Relaxed structures: KLaTiO4

Hydrostatic pressure was applied to KLaTiO4. The atoms and the lattice relaxed at each pressure.

KLaTiO4 (P4/nmm), relaxed in PBEsol (VASP):
{"group": "P4/nmm", "origin": 2, "cell": {"a": 3.819, "c": 13.416}, "sites": [["K", "2c", 0.25, 0.25, 0.4068], ["La", "2c", 0.25, 0.25, 0.1047], ["O", "2c", 0.25, 0.25, 0.6125], ["O", "2c", 0.25, 0.25, 0.9313], ["O", "4f", 0.25, 0.75, 0.2262], ["Ti", "2c", 0.25, 0.25, 0.7427]]}

KLaTiO4 (P4/nmm), relaxed in TPSS (VASP):
{"group": "P4/nmm", "origin": 2, "cell": {"a": 3.861, "c": 13.546}, "sites": [["K", "2c", 0.25, 0.25, 0.4052], ["La", "2c", 0.25, 0.25, 0.1044], ["O", "2c", 0.25, 0.25, 0.614], ["O", "2c", 0.25, 0.25, 0.9307], ["O", "4f", 0.25, 0.75, 0.225], ["Ti", "2c", 0.25, 0.25, 0.7448]]}

KLaTiO4 (P4/nmm), relaxed in LDA (CP2K):
{"group": "P4/nmm", "origin": 2, "cell": {"a": 3.78, "c": 13.256}, "sites": [["K", "2c", 0.25, 0.25, 0.4079], ["La", "2c", 0.25, 0.25, 0.1062], ["O", "2c", 0.25, 0.25, 0.6085], ["O", "2c", 0.25, 0.25, 0.9291], ["O", "4f", 0.25, 0.75, 0.2295], ["Ti", "2c", 0.25, 0.25, 0.7391]]}

KLaTiO4 (P4/nmm), at 2.5 GPa, relaxed in PBEsol (VASP):
{"group": "P4/nmm", "origin": 2, "cell": {"a": 3.796, "c": 13.269}, "sites": [["K", "2c", 0.25, 0.25, 0.4079], ["La", "2c", 0.25, 0.25, 0.1054], ["O", "2c", 0.25, 0.25, 0.6092], ["O", "2c", 0.25, 0.25, 0.9305], ["O", "4f", 0.25, 0.75, 0.228], ["Ti", "2c", 0.25, 0.25, 0.7405]]}

KLaTiO4 (P4/nmm), at 2.5 GPa, relaxed in LDA (CP2K):
{"group": "P4/nmm", "origin": 2, "cell": {"a": 3.76, "c": 13.141}, "sites": [["K", "2c", 0.25, 0.25, 0.4084], ["La", "2c", 0.25, 0.25, 0.1066], ["O", "2c", 0.25, 0.25, 0.606], ["O", "2c", 0.25, 0.25, 0.9286], ["O", "4f", 0.25, 0.75, 0.2307], ["Ti", "2c", 0.25, 0.25, 0.7375]]}

KLaTiO4 (P4/nmm), at 5 GPa, relaxed in PBEsol (VASP):
{"group": "P4/nmm", "origin": 2, "cell": {"a": 3.775, "c": 13.153}, "sites": [["K", "2c", 0.25, 0.25, 0.4084], ["La", "2c", 0.25, 0.25, 0.1059], ["O", "2c", 0.25, 0.25, 0.6067], ["O", "2c", 0.25, 0.25, 0.9298], ["O", "4f", 0.25, 0.75, 0.2292], ["Ti", "2c", 0.25, 0.25, 0.7389]]}

KLaTiO4 (P4/nmm), at 5 GPa, relaxed in LDA (CP2K):
{"group": "P4/nmm", "origin": 2, "cell": {"a": 3.741, "c": 13.038}, "sites": [["K", "2c", 0.25, 0.25, 0.4085], ["La", "2c", 0.25, 0.25, 0.107], ["O", "2c", 0.25, 0.25, 0.6038], ["O", "2c", 0.25, 0.25, 0.928], ["O", "4f", 0.25, 0.75, 0.2318], ["Ti", "2c", 0.25, 0.25, 0.7361]]}

KLaTiO4 (P4/nmm), at 7.5 GPa, relaxed in PBEsol (VASP):
{"group": "P4/nmm", "origin": 2, "cell": {"a": 3.755, "c": 13.052}, "sites": [["K", "2c", 0.25, 0.25, 0.4085], ["La", "2c", 0.25, 0.25, 0.1062], ["O", "2c", 0.25, 0.25, 0.6046], ["O", "2c", 0.25, 0.25, 0.9292], ["O", "4f", 0.25, 0.75, 0.2302], ["Ti", "2c", 0.25, 0.25, 0.7376]]}

KLaTiO4 (P4/nmm), at 7.5 GPa, relaxed in TPSS (VASP):
{"group": "P4/nmm", "origin": 2, "cell": {"a": 3.795, "c": 13.139}, "sites": [["K", "2c", 0.25, 0.25, 0.4078], ["La", "2c", 0.25, 0.25, 0.1061], ["O", "2c", 0.25, 0.25, 0.6051], ["O", "2c", 0.25, 0.25, 0.9285], ["O", "4f", 0.25, 0.75, 0.2296], ["Ti", "2c", 0.25, 0.25, 0.7389]]}

KLaTiO4 (P4/nmm), at 7.5 GPa, relaxed in LDA (CP2K):
{"group": "P4/nmm", "origin": 2, "cell": {"a": 3.723, "c": 12.947}, "sites": [["K", "2c", 0.25, 0.25, 0.4084], ["La", "2c", 0.25, 0.25, 0.1073], ["O", "2c", 0.25, 0.25, 0.602], ["O", "2c", 0.25, 0.25, 0.9275], ["O", "4f", 0.25, 0.75, 0.2327], ["Ti", "2c", 0.25, 0.25, 0.7349]]}
